Magnetic moments of AgFeTi2F11 (C2/m)

The starting structure is that of NaCoZr2F11 (C2/m), with Co replaced by Fe, Zr replaced by Ti, and Na replaced by Ag.

VASP relaxed the atoms and the lattice in PBE+U, with PBE PAW potentials (F, Ti_pv, Fe_pv, Ag), a 520 eV cutoff, Gaussian smearing of 0.05 eV, U = 5.3 eV on Fe d and 4×4×4 k-points along the computed cell's own vectors. r2SCAN was run once at that geometry, with no U, from the same starting spins. The spins are collinear and spin–orbit coupling is left out, so no moment has an orbital part. An atom's moment is the part within a sphere round it, so the atoms' moments needn't add up to the cell's. In a test, such moments on V to Ni lay typically 0.2 to 0.4 μB from measured ordered moments.

Computing times, on virtual CPUs of a shared Intel Xeon server
Method | k-points | Work | Runs | Total CPU time
PBE+U (VASP) | 4×4×4 | 1 cell of 15 atoms, relaxed | 4 | 64 min
r2SCAN (VASP) | 4×4×4 | 1 cell of 15 atoms, fixed geometry | 1 | 59 min
A total includes any relaxation, mostly from another method's geometry, and further runs for band edges, spin states, other properties or references, whose cells and meshes can differ.

The PBE+U formation energy is against the pure elements, each relaxed by the same method but with no U on Fe. It includes the fitted corrections of Wang et al. (2021) that the Materials Project uses: −0.462 eV for each F and −2.256 eV for each Fe. In a test on known compounds, such values lay typically 0.05 eV per atom from measured enthalpies, and over 0.18 in one case of ten. It doesn't show whether the crystal is stable against other compounds.

The crystal is monoclinic, C2/m (No. 12), with a = 9.179 Å, b = 6.742 Å, c = 7.509 Å, β = 115.9°. These and the sites are of the conventional cell, and the computed one has 15 atoms.

Element | Site | Position | Spin moment in PBE+U (μB) | Spin moment in r2SCAN (μB)
F | 8j | 0.0190, 0.2171, 0.3105 | 0.01 | 0.03
F | 4i | 0.2910, 0, 0.1161 | 0.00 | 0.00
F | 4g | 0, 0.3369, 0 | 0.00 | 0.00
F | 4i | 0.2609, 0, 0.6552 | 0.01 | 0.02
F | 2d | 0, 1/2, 1/2 | 0.00 | 0.00
Ti | 4i | 0.5106, 0, 0.2401 | 0.02 | −0.03
Fe | 2c | 0, 0, 1/2 | 3.80 | 3.79
Ag | 2a | 0, 0, 0 | 0.00 | 0.00

Net spin moment of the 15-atom cell: PBE+U gives 4.00 μB, r2SCAN gives 4.00 μB
Formation energy: PBE+U gives −3.152 eV/atom
Volume: PBE+U gives 13.93 Å³ per atom

In PBE+U the state given has parallel spins, and a gap at the computed k-points. Its spins started with sizes of 0.6 μB on Ti and 5 μB on Fe. The crystal was relaxed from a start with parallel spins. No other order was tried, so the true one is left open. The relaxation kept the symmetry of the atoms and their starting spins. Any distortions of under 0.02 Å were then averaged out.